Relaxed structures: CaBiO3

One point defect at a time was put into CaBiO3: O vacancy (site 2 of 3); Bi vacancy (site 1 of 2). The perfect cell has 40 atoms. Its lattice was held, and the atoms relaxed.

CaBiO3 (C2/c), relaxed in r2SCAN:
{"group": "C2/c", "cell": {"a": 10.481, "b": 5.914, "c": 10.019, "beta": 110.3}, "sites": [["Bi", "4c", 0.25, 0.25, 0], ["Bi", "4e", 0, 0.2911, 0.25], ["Ca", "8f", 0.1439, 0.1822, 0.6238], ["O", "8f", 0.0695, 0.2268, 0.0522], ["O", "8f", 0.1572, 0.4343, 0.8097], ["O", "8f", 0.1882, 0.057, 0.3906]]}

CaBiO3 (C2/c), relaxed in PBEsol:
{"group": "C2/c", "cell": {"a": 10.459, "b": 5.909, "c": 9.99, "beta": 110.41}, "sites": [["Bi", "4d", 0.25, 0.25, 0.5], ["Bi", "4e", 0, 0.2899, 0.75], ["Ca", "8f", 0.1444, 0.1815, 0.1233], ["O", "8f", 0.0683, 0.2252, 0.552], ["O", "8f", 0.1583, 0.4342, 0.308], ["O", "8f", 0.1872, 0.0598, 0.8903]]}

CaBiO3 (C2/c), relaxed in r2SCAN+D3(BJ)-ATM:
{"group": "C2/c", "cell": {"a": 10.458, "b": 5.899, "c": 9.985, "beta": 110.32}, "sites": [["Bi", "4d", 0.25, 0.25, 0.5], ["Bi", "4e", 0, 0.2908, 0.75], ["Ca", "8f", 0.1439, 0.1816, 0.1241], ["O", "8f", 0.0693, 0.2269, 0.5518], ["O", "8f", 0.1572, 0.4342, 0.3094], ["O", "8f", 0.1882, 0.0571, 0.8902]]}

A neutral O vacancy (site 2 of 3) in CaBiO3 (C2/c), 40-atom cell, relaxed in r2SCAN:
39
Lattice="0 -5.9138 0 -5.2406 2.9569 -0.0104 1.7467 -2.9569 -18.7897" pbc="T T T"
Bi -0.737 -1.734 -18.768
O -2.778 -1.694 -18.253
Ca -2.266 -5.134 -17.774
O -0.43 -3.636 -17.698
O -0.337 -6.504 -17.089
Bi 0.898 -4.521 -16.247
O -2.963 0.016 -15.743
Ca -1.053 -1.529 -15.146
O -0.448 -3.865 -14.686
Bi -2.755 -4.044 -14.17
O 0.378 -7.263 -13.438
O -2.507 -1.976 -13.361
Ca 0.891 -3.698 -12.737
O -2.256 -5.086 -12.402
Bi -1.029 -0.984 -11.774
O 0.565 -5.434 -11.178
O 0.538 -2.59 -10.473
Ca -2.951 -3.974 -10.446
O -2.412 -1.539 -9.804
Bi 0.791 -4.387 -9.357
O -1.263 -4.27 -8.905
O -4.183 -3.258 -8.312
Ca -0.737 -1.842 -8.269
O -4.181 -0.353 -7.57
Bi -2.67 -4.733 -6.991
O -1.258 -0.49 -6.451
Ca -4.596 -1.977 -5.886
O -1.161 -3.431 -5.638
O -4.02 1.511 -5.167
Bi -0.862 -1.601 -4.677
O -2.943 -1.74 -4.201
O -0.574 -5.679 -3.721
Ca -2.378 -4.19 -3.461
O -0.464 -2.705 -2.903
Bi -4.296 -1.437 -2.393
O -2.795 0.086 -1.724
O -2.809 -2.928 -1.121
Ca -0.967 -1.403 -1.049
O -0.456 -4.912 -0.505

A neutral O vacancy (site 2 of 3) in CaBiO3 (C2/c), 40-atom cell, relaxed in PBEsol:
39
Lattice="0 -5.9094 0 -5.2294 2.9547 -0.0057 1.7595 -2.9547 -18.7225" pbc="T T T"
Bi -0.716 -1.726 -18.694
O -2.77 -1.661 -18.16
Ca -2.239 -5.143 -17.698
O -0.425 -3.639 -17.641
O -0.296 -6.484 -17.004
Bi 0.92 -4.528 -16.193
O -2.923 -5.886 -15.667
Ca -1.038 -1.546 -15.086
O -0.436 -3.87 -14.629
Bi -2.737 -4.061 -14.124
O 0.389 -7.279 -13.407
O -2.492 -1.968 -13.317
Ca 0.905 -3.695 -12.698
O -2.268 -5.101 -12.337
Bi -1.029 -1 -11.732
O 0.577 -5.432 -11.151
Ca -2.949 -3.976 -10.412
O 0.525 -2.575 -10.44
O -2.383 -1.531 -9.79
Bi 0.796 -4.383 -9.328
O -1.273 -4.257 -8.869
O -4.149 -3.27 -8.279
Ca -0.719 -1.838 -8.252
O -4.18 -0.354 -7.528
Bi -2.649 -4.72 -6.97
O -1.227 -0.488 -6.445
Ca -4.584 -1.979 -5.855
O -1.162 -3.449 -5.614
O -3.998 1.522 -5.137
Bi -0.854 -1.6 -4.66
O -2.941 -1.748 -4.188
O -0.562 -5.66 -3.696
Ca -2.364 -4.179 -3.453
O -0.48 -2.705 -2.872
Bi -4.29 -1.44 -2.373
O -2.776 0.098 -1.728
O -2.81 -2.905 -1.108
Ca -0.971 -1.389 -1.042
O -0.434 -4.91 -0.5

A neutral O vacancy (site 2 of 3) in CaBiO3 (C2/c), 40-atom cell, relaxed in r2SCAN+D3(BJ)-ATM:
39
Lattice="0 -5.899 0 -5.2289 2.9495 -0.0101 1.7436 -2.9495 -18.724" pbc="T T T"
Bi -0.735 -1.729 -18.7
O -2.774 -1.695 -18.179
Ca -2.26 -5.114 -17.705
O -0.428 -3.624 -17.628
O -0.329 -6.483 -17.025
Bi 0.902 -4.522 -16.188
O -2.948 0.01 -15.677
Ca -1.052 -1.532 -15.095
O -0.446 -3.864 -14.631
Bi -2.749 -4.034 -14.134
O 0.38 -7.245 -13.397
O -2.497 -1.974 -13.304
Ca 0.892 -3.682 -12.696
O -2.255 -5.074 -12.367
Bi -1.028 -0.981 -11.734
O 0.566 -5.413 -11.144
Ca -2.942 -3.956 -10.423
O 0.536 -2.574 -10.436
O -2.405 -1.527 -9.771
Bi 0.789 -4.372 -9.327
O -1.264 -4.26 -8.882
O -4.172 -3.245 -8.278
Ca -0.734 -1.835 -8.244
O -4.177 -0.351 -7.541
Bi -2.662 -4.719 -6.972
O -1.256 -0.492 -6.431
Ca -4.583 -1.977 -5.87
O -1.159 -3.431 -5.616
O -4.011 1.504 -5.146
Bi -0.861 -1.601 -4.662
O -2.938 -1.737 -4.191
O -0.574 -5.669 -3.7
Ca -2.376 -4.182 -3.45
O -0.467 -2.7 -2.888
Bi -4.29 -1.437 -2.384
O -2.79 0.088 -1.718
O -2.806 -2.918 -1.113
Ca -0.964 -1.397 -1.045
O -0.452 -4.899 -0.499

A neutral Bi vacancy (site 1 of 2) in CaBiO3 (C2/c), 40-atom cell, relaxed in r2SCAN:
{"group": "P-1", "cell": {"a": 5.914, "b": 6.017, "c": 19.101, "alpha": 81.14, "beta": 81.09, "gamma": 60.57}, "sites": [["Bi", "1f", 0.5, 0, 0.5], ["Bi", "2i", 0.1429, 0.6175, 0.6302], ["Bi", "2i", 0.2606, 0.7651, 0.2486], ["Bi", "2i", 0.3564, 0.8441, 0.8697], ["Ca", "2i", 0.0326, 0.4637, 0.8571], ["Ca", "2i", 0.1167, 0.7227, 0.4349], ["Ca", "2i", 0.4318, 0.7604, 0.0412], ["Ca", "2i", 0.4702, 0.9662, 0.6847], ["O", "2i", 0.0077, 0.3214, 0.6775], ["O", "2i", 0.0636, 0.8717, 0.1582], ["O", "2i", 0.0787, 0.1478, 0.2805], ["O", "2i", 0.1984, 0.0844, 0.4364], ["O", "2i", 0.2108, 0.6125, 0.9143], ["O", "2i", 0.2631, 0.3858, 0.53], ["O", "2i", 0.2646, 0.0977, 0.9432], ["O", "2i", 0.3002, 0.8904, 0.5888], ["O", "2i", 0.3346, 0.4024, 0.0719], ["O", "2i", 0.4313, 0.1365, 0.7958], ["O", "2i", 0.4634, 0.661, 0.3418], ["O", "2i", 0.4739, 0.3675, 0.2263]]}

A neutral Bi vacancy (site 1 of 2) in CaBiO3 (C2/c), 40-atom cell, relaxed in PBEsol:
{"group": "P-1", "cell": {"a": 5.909, "b": 6.006, "c": 19.036, "alpha": 81.03, "beta": 81.07, "gamma": 60.53}, "sites": [["Bi", "1e", 0.5, 0.5, 0], ["Bi", "2i", 0.11, 0.1171, 0.1301], ["Bi", "2i", 0.225, 0.2659, 0.7485], ["Bi", "2i", 0.4315, 0.3428, 0.3695], ["Ca", "2i", 0.149, 0.961, 0.3581], ["Ca", "2i", 0.2268, 0.2237, 0.9347], ["Ca", "2i", 0.2655, 0.2596, 0.541], ["Ca", "2i", 0.3771, 0.4666, 0.1842], ["O", "2i", 0.012, 0.3484, 0.2202], ["O", "2i", 0.0321, 0.1634, 0.8431], ["O", "2i", 0.1405, 0.6384, 0.2948], ["O", "2i", 0.1929, 0.5977, 0.4434], ["O", "2i", 0.2182, 0.4137, 0.0644], ["O", "2i", 0.2341, 0.8917, 0.5856], ["O", "2i", 0.2797, 0.607, 0.91], ["O", "2i", 0.311, 0.0945, 0.429], ["O", "2i", 0.3211, 0.8897, 0.0301], ["O", "2i", 0.4057, 0.372, 0.6565], ["O", "2i", 0.4334, 0.8658, 0.7272], ["O", "2i", 0.4936, 0.8207, 0.1766]]}

A neutral Bi vacancy (site 1 of 2) in CaBiO3 (C2/c), 40-atom cell, relaxed in r2SCAN+D3(BJ)-ATM:
{"group": "P-1", "cell": {"a": 5.899, "b": 6.003, "c": 19.035, "alpha": 81.13, "beta": 81.09, "gamma": 60.57}, "sites": [["Bi", "1e", 0.5, 0.5, 0], ["Bi", "2i", 0.1103, 0.1163, 0.1308], ["Bi", "2i", 0.2241, 0.2656, 0.7483], ["Bi", "2i", 0.4304, 0.3457, 0.37], ["Ca", "2i", 0.146, 0.9674, 0.3561], ["Ca", "2i", 0.2249, 0.2229, 0.9353], ["Ca", "2i", 0.2666, 0.2611, 0.5416], ["Ca", "2i", 0.3807, 0.4648, 0.1847], ["O", "2i", 0.0087, 0.349, 0.2211], ["O", "2i", 0.0326, 0.1632, 0.842], ["O", "2i", 0.1387, 0.6376, 0.2956], ["O", "2i", 0.1946, 0.5998, 0.4436], ["O", "2i", 0.2196, 0.4145, 0.0638], ["O", "2i", 0.2366, 0.8873, 0.5853], ["O", "2i", 0.2778, 0.611, 0.9113], ["O", "2i", 0.3077, 0.0995, 0.4281], ["O", "2i", 0.3209, 0.8859, 0.0303], ["O", "2i", 0.4049, 0.3704, 0.6573], ["O", "2i", 0.4291, 0.8676, 0.7264], ["O", "2i", 0.4947, 0.8195, 0.1778]]}
